Ni3PSn2Cl (R3m)

The starting structure is that of Ni3Pb2S2 (R-3m), with S replaced by equal parts of P and Cl and Pb replaced by Sn in one ordered arrangement.

How was it computed?
We optimised the atoms and lattice with plane-wave PBE in VASP, keeping the symmetry. For comparison we relaxed it with the machine-learned potential PET-OMat-S.

Computing times, on virtual CPUs of a shared server
Method | k-points | One run
PBE (VASP) | 8×8×8 | 2.4 min on 2 CPUs
PET-OMat-S | n/a | under 1 s on 1 CPU
One run is the wall time to compute the 7-atom cell from scratch, at fixed geometry with those k-points, plus any analysis of its bands, orbitals and charges, which differs between methods.

The density of states is a broadened average over interpolated bands, and can be 20% or more from the value at the Fermi level itself. The properties listed below are for a state with no moment on Ni. The formation energy's elemental references include orthorhombic P. The k-mesh alone can make changes of about 3% in the density of states, so its trend here is hardly resolved.

Where are the atoms?
data_Ni3PSn2Cl
_symmetry_space_group_name_H-M 'R3m'
_symmetry_Int_Tables_number 160
_cell_length_a 5.506
_cell_length_b 5.506
_cell_length_c 13.572
_cell_angle_alpha 90
_cell_angle_beta 90
_cell_angle_gamma 120
loop_
_atom_site_label
_atom_site_fract_x
_atom_site_fract_y
_atom_site_fract_z
P1 0 0 0.7162
Cl1 0 0 0.2814
Ni1 0.3411 0.1706 0.1605
Sn1 0 0 0.5148
Sn2 0 0 0.0061

What is known of its stability?
At 0 K, PET-OMat-S finds no imaginary vibration in a supercell of 56 atoms.

What does the calculation predict?
Formation energy (eV/atom): PBE gives −0.276, PET-OMat-S gives −0.298
Volume per atom (Å³): PBE gives 16.97, PET-OMat-S gives 16.85
Bulk modulus (GPa): PET-OMat-S gives 69
Density of states at E_F (states/eV per atom): PBE gives 0.49

It has no band gap in PBE.